Relaxed structures: LaP

A uniaxial stress strained LaP along [001]. Positive strain is tensile. The atoms and the rest of the lattice relaxed, so that the only stress is the imposed one.

LaP (Fm-3m), relaxed in PBE+D3 (GPAW):
{"group": "Fm-3m", "cell": {"a": 6.006}, "sites": [["La", "4a", 0, 0, 0], ["P", "4b", 0, 0, 0.5]]}

LaP (Fm-3m), -1.5% uniaxial strain along [001], relaxed in r2SCAN (our DFT code):
{"group": "I4/mmm", "cell": {"a": 4.303, "c": 5.98}, "sites": [["La", "2a", 0, 0, 0], ["P", "2b", 0, 0, 0.5]]}

LaP (Fm-3m), -1.5% uniaxial strain along [001], relaxed in PBEsol (our DFT code):
{"group": "I4/mmm", "cell": {"a": 4.236, "c": 5.889}, "sites": [["La", "2a", 0, 0, 0], ["P", "2b", 0, 0, 0.5]]}

LaP (Fm-3m), -1.5% uniaxial strain along [001], relaxed in PBE+D3 (GPAW):
{"group": "I4/mmm", "cell": {"a": 4.255, "c": 5.916}, "sites": [["La", "2a", 0, 0, 0], ["P", "2b", 0, 0, 0.5]]}

LaP (Fm-3m), -0.75% uniaxial strain along [001], relaxed in r2SCAN (our DFT code):
{"group": "I4/mmm", "cell": {"a": 4.298, "c": 6.026}, "sites": [["La", "2a", 0, 0, 0], ["P", "2b", 0, 0, 0.5]]}

LaP (Fm-3m), -0.75% uniaxial strain along [001], relaxed in PBEsol (our DFT code):
{"group": "I4/mmm", "cell": {"a": 4.232, "c": 5.934}, "sites": [["La", "2a", 0, 0, 0], ["P", "2b", 0, 0, 0.5]]}

LaP (Fm-3m), -0.75% uniaxial strain along [001], relaxed in PBE+D3 (GPAW):
{"group": "I4/mmm", "cell": {"a": 4.251, "c": 5.961}, "sites": [["La", "2a", 0, 0, 0], ["P", "2b", 0, 0, 0.5]]}

LaP (Fm-3m), +0.75% uniaxial strain along [001], relaxed in r2SCAN (our DFT code):
{"group": "I4/mmm", "cell": {"a": 4.288, "c": 6.117}, "sites": [["La", "2a", 0, 0, 0], ["P", "2b", 0, 0, 0.5]]}

LaP (Fm-3m), +0.75% uniaxial strain along [001], relaxed in PBEsol (our DFT code):
{"group": "I4/mmm", "cell": {"a": 4.223, "c": 6.023}, "sites": [["La", "2a", 0, 0, 0], ["P", "2b", 0, 0, 0.5]]}

LaP (Fm-3m), +0.75% uniaxial strain along [001], relaxed in PBE+D3 (GPAW):
{"group": "I4/mmm", "cell": {"a": 4.243, "c": 6.051}, "sites": [["La", "2a", 0, 0, 0], ["P", "2b", 0, 0, 0.5]]}

LaP (Fm-3m), +1.5% uniaxial strain along [001], relaxed in r2SCAN (our DFT code):
{"group": "I4/mmm", "cell": {"a": 4.284, "c": 6.163}, "sites": [["La", "2a", 0, 0, 0], ["P", "2b", 0, 0, 0.5]]}

LaP (Fm-3m), +1.5% uniaxial strain along [001], relaxed in PBEsol (our DFT code):
{"group": "I4/mmm", "cell": {"a": 4.22, "c": 6.068}, "sites": [["La", "2a", 0, 0, 0], ["P", "2b", 0, 0, 0.5]]}

LaP (Fm-3m), +1.5% uniaxial strain along [001], relaxed in PBE+D3 (GPAW):
{"group": "I4/mmm", "cell": {"a": 4.239, "c": 6.096}, "sites": [["La", "2a", 0, 0, 0], ["P", "2b", 0, 0, 0.5]]}

LaP (Fm-3m), +1.5% uniaxial strain along [001], other dimensions held, relaxed in r2SCAN (our DFT code):
{"group": "I4/mmm", "cell": {"a": 4.293, "c": 6.163}, "sites": [["La", "2a", 0, 0, 0], ["P", "2b", 0, 0, 0.5]]}

LaP (Fm-3m), +1.5% uniaxial strain along [001], other dimensions held, relaxed in PBEsol (our DFT code):
{"group": "I4/mmm", "cell": {"a": 4.227, "c": 6.068}, "sites": [["La", "2a", 0, 0, 0], ["P", "2b", 0, 0, 0.5]]}

LaP (Fm-3m), +1.5% uniaxial strain along [001], other dimensions held, relaxed in PBE+D3 (GPAW):
{"group": "I4/mmm", "cell": {"a": 4.247, "c": 6.096}, "sites": [["La", "2a", 0, 0, 0], ["P", "2b", 0, 0, 0.5]]}
